Crystal record: NbMo3SSe7 (Pm)

The starting structure is that of MoSe2 (P6_3/mmc), with 1/8 of the Se replaced by S and 1/4 of the Mo replaced by Nb in one ordered arrangement.

How was it computed?
r2SCAN+D3(BJ): meta-GGA DFT (VASP), gave the structure
rev-vdW-DF2: plane-wave DFT (VASP), relaxed for itself

Computing times, on virtual CPUs of a shared AMD EPYC server
Method | k-points | One run
r2SCAN+D3(BJ) (VASP) | 5×9×2 | not given
r2SCAN+D3(BJ) (GPAW) | 5×9×2 | 3 min on 8 CPUs
rev-vdW-DF2 (VASP) | 5×9×2 | not given
r2SCAN+rVV10 (VASP) | 5×9×2 | not given
TM (VASP) | 5×9×2 | not given
One run is the wall time to compute the 12-atom cell from scratch, at fixed geometry with those k-points, plus any analysis of its bands, orbitals and charges, which differs between methods.

The formation energy's elemental references include the S8 molecule. The density of states is a broadened average over interpolated bands, and can be 20% or more from the value at the Fermi level itself.

Where are the atoms?
data_NbMo3SSe7
_symmetry_space_group_name_H-M 'Pm'
_symmetry_Int_Tables_number 6
_cell_length_a 5.763
_cell_length_b 3.326
_cell_length_c 12.819
_cell_angle_alpha 90
_cell_angle_beta 90.05
_cell_angle_gamma 90
loop_
_atom_site_label
_atom_site_fract_x
_atom_site_fract_y
_atom_site_fract_z
S1 0.3338 0 0.3692
Se1 0.3327 0 0.1226
Se2 0.1701 0.5 0.6204
Se3 0.1701 0.5 0.8777
Se4 0.8337 0.5 0.1256
Se5 0.6627 0 0.6165
Se6 0.8337 0.5 0.3816
Se7 0.6638 0 0.8819
Nb1 0.8271 0.5 0.7489
Mo1 0.1706 0.5 0.2533
Mo2 0.3387 0 0.7491
Mo3 0.663 0 0.2533

What does the calculation predict?
Property | Method and value
Formation energy (eV/atom) | r2SCAN+D3(BJ) gives −0.833, rev-vdW-DF2 gives −0.761
Volume per atom (Å³) | r2SCAN+D3(BJ) gives 20.48, rev-vdW-DF2 gives 20.47
Density of states within 0.4 eV of E_F (states/eV per atom) | r2SCAN+D3(BJ) gives 0.29, rev-vdW-DF2 gives 0.34

It has no band gap in r2SCAN+D3(BJ), and the states at the Fermi level are mainly Mo d and Nb d. The tight-binding model GFN1-xTB disagrees on the volume per atom, giving 18.97 Å³.